Relaxed structures: InAl5As2Sb4

In InAl5As2Sb4, one Al atom in 20 (site 3 of 5) was replaced by Si or Zn. All runs used one cell of 48 atoms, in which the atoms and the lattice relaxed.

InAl5As2Sb4 (P3m1), relaxed in r2SCAN+D3(BJ):
{"group": "P3m1", "cell": {"a": 4.273, "c": 20.992}, "sites": [["Al", "1a", 0, 0, 0.5002], ["Al", "1b", "1/3", "2/3", 0.1787], ["Al", "1b", "1/3", "2/3", 0.6507], ["Al", "1c", "2/3", "1/3", 0.3495], ["Al", "1c", "2/3", "1/3", 0.8211], ["As", "1a", 0, 0, 0.6171], ["As", "1c", "2/3", "1/3", 0.4665], ["In", "1a", 0, 0, 0.002], ["Sb", "1a", 0, 0, 0.1351], ["Sb", "1b", "1/3", "2/3", 0.3051], ["Sb", "1b", "1/3", "2/3", 0.7772], ["Sb", "1c", "2/3", "1/3", 0.9467]]}

Si substituting for Al (site 3 of 5) in InAl5As2Sb4 (P3m1), 1 in 20, spin-polarized, relaxed in r2SCAN:
{"group": "P3m1", "cell": {"a": 8.616, "c": 20.978}, "sites": [["Al", "1b", "1/3", "2/3", 0.1813], ["Al", "1b", "1/3", "2/3", 0.65], ["Al", "1c", "2/3", "1/3", 0.3493], ["Al", "1c", "2/3", "1/3", 0.8203], ["Al", "3d", 0.0002, 0.5001, 0.4991], ["Al", "3d", 0.1667, 0.3334, 0.8212], ["Al", "3d", 0.1672, 0.3344, 0.3513], ["Al", "3d", 0.3318, 0.1659, 0.6496], ["Al", "3d", 0.3331, 0.1665, 0.1792], ["As", "1a", 0, 0, 0.3874], ["As", "1b", "1/3", "2/3", 0.5327], ["As", "3d", 0.3336, 0.1668, 0.5317], ["As", "3d", 0.5001, 0.0002, 0.3823], ["In", "1a", 0, 0, 0.9982], ["In", "3d", 0.0008, 0.5004, 0.9986], ["Sb", "1a", 0, 0, 0.8643], ["Sb", "1b", "1/3", "2/3", 0.0544], ["Sb", "1c", "2/3", "1/3", 0.2223], ["Sb", "1c", "2/3", "1/3", 0.6925], ["Sb", "3d", 0.1656, 0.3313, 0.2238], ["Sb", "3d", 0.1667, 0.3334, 0.694], ["Sb", "3d", 0.3332, 0.1666, 0.053], ["Sb", "3d", 0.5001, 0.0002, 0.8644], ["Si", "1a", 0, 0, 0.5029]]}

Si substituting for Al (site 3 of 5) in InAl5As2Sb4 (P3m1), 1 in 20, spin-polarized, relaxed in PBEsol:
{"group": "P3m1", "cell": {"a": 8.593, "c": 20.898}, "sites": [["Al", "1b", "1/3", "2/3", 0.1815], ["Al", "1b", "1/3", "2/3", 0.6501], ["Al", "1c", "2/3", "1/3", 0.3497], ["Al", "1c", "2/3", "1/3", 0.8198], ["Al", "3d", 0.0013, 0.5007, 0.499], ["Al", "3d", 0.1667, 0.3334, 0.8216], ["Al", "3d", 0.1673, 0.3346, 0.3518], ["Al", "3d", 0.3307, 0.1653, 0.6496], ["Al", "3d", 0.3331, 0.1666, 0.1793], ["As", "1a", 0, 0, 0.3865], ["As", "1b", "1/3", "2/3", 0.5325], ["As", "3d", 0.3305, 0.1653, 0.5313], ["As", "3d", 0.5002, 0.0003, 0.3818], ["In", "1a", 0, 0, 0.9984], ["In", "3d", 0.0007, 0.5004, 0.9986], ["Sb", "1a", 0, 0, 0.8647], ["Sb", "1b", "1/3", "2/3", 0.0543], ["Sb", "1c", "2/3", "1/3", 0.2225], ["Sb", "1c", "2/3", "1/3", 0.6916], ["Sb", "3d", 0.1656, 0.3312, 0.224], ["Sb", "3d", 0.1668, 0.3335, 0.6943], ["Sb", "3d", 0.3332, 0.1666, 0.0529], ["Sb", "3d", 0.5003, 0.0007, 0.8646], ["Si", "1a", 0, 0, 0.5019]]}

Si substituting for Al (site 3 of 5) in InAl5As2Sb4 (P3m1), 1 in 20, spin-polarized, relaxed in r2SCAN+D3(BJ):
{"group": "P3m1", "cell": {"a": 8.572, "c": 20.873}, "sites": [["Al", "1b", "1/3", "2/3", 0.1815], ["Al", "1b", "1/3", "2/3", 0.6498], ["Al", "1c", "2/3", "1/3", 0.3495], ["Al", "1c", "2/3", "1/3", 0.8202], ["Al", "3d", 0.0003, 0.5001, 0.4991], ["Al", "3d", 0.1667, 0.3334, 0.8211], ["Al", "3d", 0.1672, 0.3343, 0.3515], ["Al", "3d", 0.3317, 0.1658, 0.6494], ["Al", "3d", 0.3332, 0.1666, 0.1793], ["As", "1a", 0, 0, 0.3874], ["As", "1b", "1/3", "2/3", 0.5324], ["As", "3d", 0.3335, 0.1668, 0.5315], ["As", "3d", 0.5001, 0.0002, 0.3821], ["In", "1a", 0, 0, 0.9981], ["In", "3d", 0.001, 0.5005, 0.9985], ["Sb", "1a", 0, 0, 0.8643], ["Sb", "1b", "1/3", "2/3", 0.0547], ["Sb", "1c", "2/3", "1/3", 0.2225], ["Sb", "1c", "2/3", "1/3", 0.6924], ["Sb", "3d", 0.1656, 0.3311, 0.224], ["Sb", "3d", 0.1667, 0.3334, 0.694], ["Sb", "3d", 0.3332, 0.1666, 0.0531], ["Sb", "3d", 0.5001, 0.0003, 0.8644], ["Si", "1a", 0, 0, 0.5031]]}

Zn substituting for Al (site 3 of 5) in InAl5As2Sb4 (P3m1), 1 in 20, relaxed in r2SCAN:
{"group": "P3m1", "cell": {"a": 8.556, "c": 21.186}, "sites": [["Al", "1b", "1/3", "2/3", 0.1799], ["Al", "1b", "1/3", "2/3", 0.6481], ["Al", "1c", "2/3", "1/3", 0.3515], ["Al", "1c", "2/3", "1/3", 0.8206], ["Al", "3d", 0.1648, 0.3296, 0.3513], ["Al", "3d", 0.1666, 0.3332, 0.8192], ["Al", "3d", 0.333, 0.1665, 0.1805], ["Al", "3d", 0.3356, 0.1678, 0.6474], ["Al", "3d", 0.5029, 0.0059, 0.5013], ["As", "1a", 0, 0, 0.3835], ["As", "1b", "1/3", "2/3", 0.5326], ["As", "3d", 0.0003, 0.5002, 0.3839], ["As", "3d", 0.3337, 0.1668, 0.5328], ["In", "1a", 0, 0, 0.9964], ["In", "3d", 0.0001, 0.5, 0.9964], ["Sb", "1a", 0, 0, 0.8642], ["Sb", "1b", "1/3", "2/3", 0.0541], ["Sb", "1c", "2/3", "1/3", 0.2242], ["Sb", "1c", "2/3", "1/3", 0.696], ["Sb", "3d", 0.0006, 0.5003, 0.8644], ["Sb", "3d", 0.1663, 0.3326, 0.694], ["Sb", "3d", 0.1671, 0.3342, 0.224], ["Sb", "3d", 0.3334, 0.1667, 0.0544], ["Zn", "1a", 0, 0, 0.5004]]}

Zn substituting for Al (site 3 of 5) in InAl5As2Sb4 (P3m1), 1 in 20, relaxed in PBEsol:
{"group": "P3m1", "cell": {"a": 8.528, "c": 21.11}, "sites": [["Al", "1b", "1/3", "2/3", 0.1798], ["Al", "1b", "1/3", "2/3", 0.648], ["Al", "1c", "2/3", "1/3", 0.3519], ["Al", "1c", "2/3", "1/3", 0.8205], ["Al", "3d", 0.1648, 0.3297, 0.3515], ["Al", "3d", 0.1666, 0.3332, 0.8191], ["Al", "3d", 0.333, 0.1665, 0.1805], ["Al", "3d", 0.3357, 0.1679, 0.6473], ["Al", "3d", 0.5029, 0.0058, 0.5016], ["As", "1a", 0, 0, 0.3841], ["As", "1b", "1/3", "2/3", 0.5321], ["As", "3d", 0.0005, 0.5003, 0.3839], ["As", "3d", 0.3318, 0.1659, 0.5322], ["In", "1a", 0, 0, 0.9963], ["In", "3d", 0, 0.5, 0.9963], ["Sb", "1a", 0, 0, 0.8644], ["Sb", "1b", "1/3", "2/3", 0.054], ["Sb", "1c", "2/3", "1/3", 0.2245], ["Sb", "1c", "2/3", "1/3", 0.6958], ["Sb", "3d", 0.0007, 0.5004, 0.8645], ["Sb", "3d", 0.1662, 0.3324, 0.6938], ["Sb", "3d", 0.1671, 0.3342, 0.2242], ["Sb", "3d", 0.3334, 0.1667, 0.0544], ["Zn", "1a", 0, 0, 0.5007]]}

Zn substituting for Al (site 3 of 5) in InAl5As2Sb4 (P3m1), 1 in 20, relaxed in r2SCAN+D3(BJ):
{"group": "P3m1", "cell": {"a": 8.511, "c": 21.088}, "sites": [["Al", "1b", "1/3", "2/3", 0.18], ["Al", "1b", "1/3", "2/3", 0.648], ["Al", "1c", "2/3", "1/3", 0.3518], ["Al", "1c", "2/3", "1/3", 0.8203], ["Al", "3d", 0.1648, 0.3297, 0.3516], ["Al", "3d", 0.1666, 0.3332, 0.8189], ["Al", "3d", 0.333, 0.1665, 0.1807], ["Al", "3d", 0.3356, 0.1678, 0.6473], ["Al", "3d", 0.5029, 0.0057, 0.5014], ["As", "1a", 0, 0, 0.3836], ["As", "1b", "1/3", "2/3", 0.5324], ["As", "3d", 0.0004, 0.5002, 0.3839], ["As", "3d", 0.3334, 0.1667, 0.5326], ["In", "1a", 0, 0, 0.9961], ["In", "3d", 0, 0.5, 0.9961], ["Sb", "1a", 0, 0, 0.8641], ["Sb", "1b", "1/3", "2/3", 0.0543], ["Sb", "1c", "2/3", "1/3", 0.2245], ["Sb", "1c", "2/3", "1/3", 0.6958], ["Sb", "3d", 0.0007, 0.5003, 0.8643], ["Sb", "3d", 0.1663, 0.3325, 0.6938], ["Sb", "3d", 0.1671, 0.3343, 0.2243], ["Sb", "3d", 0.3334, 0.1667, 0.0546], ["Zn", "1a", 0, 0, 0.5006]]}
